Relaxed structures: WS2

Sheets with different numbers of (0001) layers were taken from layered WS2, stacked as in the bulk. Each sheet stands free in vacuum, and its atoms and in-plane lattice relaxed.

WS2 (R3m), relaxed in PBE+D3(BJ) (VASP):
{"group": "R3m", "cell": {"a": 3.157, "c": 18.106}, "sites": [["S", "3a", 0, 0, 0.58], ["S", "3a", 0, 0, 0.7537], ["W", "3a", 0, 0, 0.0002]]}

WS2 (R3m), relaxed in vdW-DF (SIESTA):
{"group": "R3m", "cell": {"a": 3.245, "c": 19.516}, "sites": [["S", "3a", 0, 0, 0.2518], ["S", "3a", 0, 0, 0.4145], ["W", "3a", 0, 0, 0.9998]]}

A sheet of WS2 (R3m), 1 layer, relaxed in PBE+D3(BJ) (VASP):
3
Lattice="3.1587 0 0 -1.5794 2.7356 0 0 0 16.1454" pbc="T T F"
S 1.579 0.912 6.496
W 0 0 8.073
S 1.579 0.912 9.649

A sheet of WS2 (R3m), 1 layer, relaxed in vdW-DF (SIESTA):
3
Lattice="3.2397 0 0 -1.6199 2.8057 0 0 0 16.1454" pbc="T T F"
S 1.62 0.935 6.483
W 0 0 8.073
S 1.62 0.935 9.663

A sheet of WS2 (R3m), 2 layers, relaxed in PBE+D3(BJ) (VASP):
6
Lattice="3.1577 0 0 -1.5789 2.7347 0 0 0 22.1798" pbc="T T F"
S 1.579 0.912 6.48
W 0 0 8.057
S 1.579 0.912 9.63
S 0 1.823 12.549
W 1.579 0.912 14.124
S 0 1.823 15.7

A sheet of WS2 (R3m), 2 layers, relaxed in vdW-DF (SIESTA):
6
Lattice="3.2422 0 0 -1.6211 2.8078 0 0 0 22.1798" pbc="T T F"
S 1.621 0.936 6.251
W 0 0 7.84
S 1.621 0.936 9.428
S 0 1.872 12.752
W 1.621 0.936 14.34
S 0 1.872 15.93

A sheet of WS2 (R3m), 3 layers, relaxed in PBE+D3(BJ) (VASP):
9
Lattice="3.1575 0 0 -1.5787 2.7344 0 0 0 28.2141" pbc="T T F"
S 1.579 0.911 6.472
W 0 0 8.049
S 1.579 0.911 9.622
S 0 1.823 12.534
W 1.579 0.911 14.108
S 0 1.823 15.68
S 0 0 18.592
W 0 1.823 20.166
S 0 0 21.742

A sheet of WS2 (R3m), 3 layers, relaxed in vdW-DF (SIESTA):
9
Lattice="3.2435 0 0 -1.6218 2.809 0 0 0 28.2141" pbc="T T F"
S 1.622 0.936 6.012
W 0 0 7.601
S 1.622 0.936 9.188
S 0 1.873 12.519
W 1.622 0.936 14.108
S 0 1.873 15.695
S 0 0 19.026
W 0 1.873 20.614
S 0 0 22.203

A sheet of WS2 (R3m), 4 layers, relaxed in PBE+D3(BJ) (VASP):
12
Lattice="3.1571 0 0 -1.5786 2.7341 0 0 0 34.2485" pbc="T T F"
S 1.579 0.911 6.459
W 0 0 8.036
S 1.579 0.911 9.609
S 0 1.823 12.523
W 1.579 0.911 14.097
S 0 1.823 15.67
S 0 0 18.579
W 0 1.823 20.153
S 0 0 21.725
S 1.579 0.911 24.638
W 0 0 26.213
S 1.579 0.911 27.789

A sheet of WS2 (R3m), 4 layers, relaxed in vdW-DF (SIESTA):
12
Lattice="3.2441 0 0 -1.6221 2.8095 0 0 0 34.2485" pbc="T T F"
S 1.622 0.936 5.787
W 0 0 7.376
S 1.622 0.936 8.963
S 0 1.873 12.285
W 1.622 0.936 13.873
S 0 1.873 15.46
S 0 0 18.788
W 0 1.873 20.377
S 0 0 21.964
S 1.622 0.936 25.286
W 0 0 26.873
S 1.622 0.936 28.462
